Relaxed structures: Rb2KAg3Sb2

Biaxial strain was applied to Rb2KAg3Sb2 in the (10-10) plane. Positive strain is tensile. Indices refer to the conventional cell of the ordered crystal (R-3m). The atoms and the rest of the lattice relaxed, so that the only stress is the imposed one.

Rb2KAg3Sb2 (R-3m), relaxed in PBEsol (VASP):
{"group": "R-3m", "cell": {"a": 6.263, "c": 22.597}, "sites": [["Ag", "9d", 0, 0.5, 0.5], ["K", "3a", 0, 0, 0], ["Rb", "6c", 0, 0, 0.4137], ["Sb", "6c", 0, 0, 0.255]]}

Rb2KAg3Sb2 (R-3m), -2% biaxial strain in the (10-10) plane, relaxed in r2SCAN (VASP):
{"group": "C2/m", "cell": {"a": 11.3, "b": 6.23, "c": 8.51, "beta": 118.47}, "sites": [["Ag", "2c", 0, 0, 0.5], ["Ag", "4f", 0.25, 0.25, 0.5], ["K", "2a", 0, 0, 0], ["Rb", "4i", 0.0843, 0.5, 0.7567], ["Sb", "4i", 0.2414, 0.5, 0.2348]]}

Rb2KAg3Sb2 (R-3m), -2% biaxial strain in the (10-10) plane, relaxed in PBEsol (VASP):
{"group": "C2/m", "cell": {"a": 11.112, "b": 6.138, "c": 8.376, "beta": 118.25}, "sites": [["Ag", "2c", 0, 0, 0.5], ["Ag", "4f", 0.25, 0.25, 0.5], ["K", "2a", 0, 0, 0], ["Rb", "4i", 0.0839, 0.5, 0.7556], ["Sb", "4i", 0.2406, 0.5, 0.2315]]}

Rb2KAg3Sb2 (R-3m), -1% biaxial strain in the (10-10) plane, relaxed in r2SCAN (VASP):
{"group": "C2/m", "cell": {"a": 11.142, "b": 6.294, "c": 8.485, "beta": 117.0}, "sites": [["Ag", "2c", 0, 0, 0.5], ["Ag", "4f", 0.25, 0.25, 0.5], ["K", "2a", 0, 0, 0], ["Rb", "4i", 0.0855, 0.5, 0.7583], ["Sb", "4i", 0.2437, 0.5, 0.2361]]}

Rb2KAg3Sb2 (R-3m), -1% biaxial strain in the (10-10) plane, relaxed in PBEsol (VASP):
{"group": "C2/m", "cell": {"a": 10.972, "b": 6.201, "c": 8.36, "beta": 116.89}, "sites": [["Ag", "2c", 0, 0, 0.5], ["Ag", "4f", 0.25, 0.25, 0.5], ["K", "2a", 0, 0, 0], ["Rb", "4i", 0.085, 0.5, 0.7572], ["Sb", "4i", 0.2429, 0.5, 0.2332]]}

Rb2KAg3Sb2 (R-3m), +1% biaxial strain in the (10-10) plane, relaxed in r2SCAN (VASP):
{"group": "C2/m", "cell": {"a": 10.89, "b": 6.421, "c": 8.467, "beta": 114.37}, "sites": [["Ag", "2c", 0, 0, 0.5], ["Ag", "4f", 0.25, 0.25, 0.5], ["K", "2a", 0, 0, 0], ["Rb", "4i", 0.0877, 0.5, 0.7615], ["Sb", "4i", 0.2482, 0.5, 0.2396]]}

Rb2KAg3Sb2 (R-3m), +1% biaxial strain in the (10-10) plane, relaxed in PBEsol (VASP):
{"group": "C2/m", "cell": {"a": 10.736, "b": 6.326, "c": 8.354, "beta": 114.42}, "sites": [["Ag", "2c", 0, 0, 0.5], ["Ag", "4f", 0.25, 0.25, 0.5], ["K", "2a", 0, 0, 0], ["Rb", "4i", 0.0873, 0.5, 0.7602], ["Sb", "4i", 0.2472, 0.5, 0.2369]]}

Rb2KAg3Sb2 (R-3m), +2% biaxial strain in the (10-10) plane, relaxed in r2SCAN (VASP):
{"group": "C2/m", "cell": {"a": 10.78, "b": 6.484, "c": 8.471, "beta": 113.19}, "sites": [["Ag", "2c", 0, 0, 0.5], ["Ag", "4f", 0.25, 0.25, 0.5], ["K", "2a", 0, 0, 0], ["Rb", "4i", 0.0889, 0.5, 0.7628], ["Sb", "4i", 0.2498, 0, 0.7585]]}

Rb2KAg3Sb2 (R-3m), +2% biaxial strain in the (10-10) plane, relaxed in PBEsol (VASP):
{"group": "C2/m", "cell": {"a": 10.633, "b": 6.389, "c": 8.356, "beta": 113.21}, "sites": [["Ag", "2c", 0, 0, 0.5], ["Ag", "4f", 0.25, 0.25, 0.5], ["K", "2a", 0, 0, 0], ["Rb", "4i", 0.0882, 0.5, 0.7614], ["Sb", "4i", 0.2495, 0.5, 0.239]]}

Rb2KAg3Sb2 (R-3m), +2% biaxial strain in the (10-10) plane, other dimensions held, relaxed in r2SCAN (VASP):
{"group": "C2/m", "cell": {"a": 11.011, "b": 6.484, "c": 8.612, "beta": 115.23}, "sites": [["Ag", "2c", 0, 0, 0.5], ["Ag", "4f", 0.25, 0.25, 0.5], ["K", "2a", 0, 0, 0], ["Rb", "4i", 0.0893, 0.5, 0.7621], ["Sb", "4i", 0.247, 0.5, 0.2436]]}

Rb2KAg3Sb2 (R-3m), +2% biaxial strain in the (10-10) plane, other dimensions held, relaxed in PBEsol (VASP):
{"group": "C2/m", "cell": {"a": 10.848, "b": 6.389, "c": 8.491, "beta": 115.21}, "sites": [["Ag", "2c", 0, 0, 0.5], ["Ag", "4f", 0.25, 0.25, 0.5], ["K", "2a", 0, 0, 0], ["Rb", "4i", 0.0888, 0.5, 0.7608], ["Sb", "4i", 0.2461, 0.5, 0.2411]]}
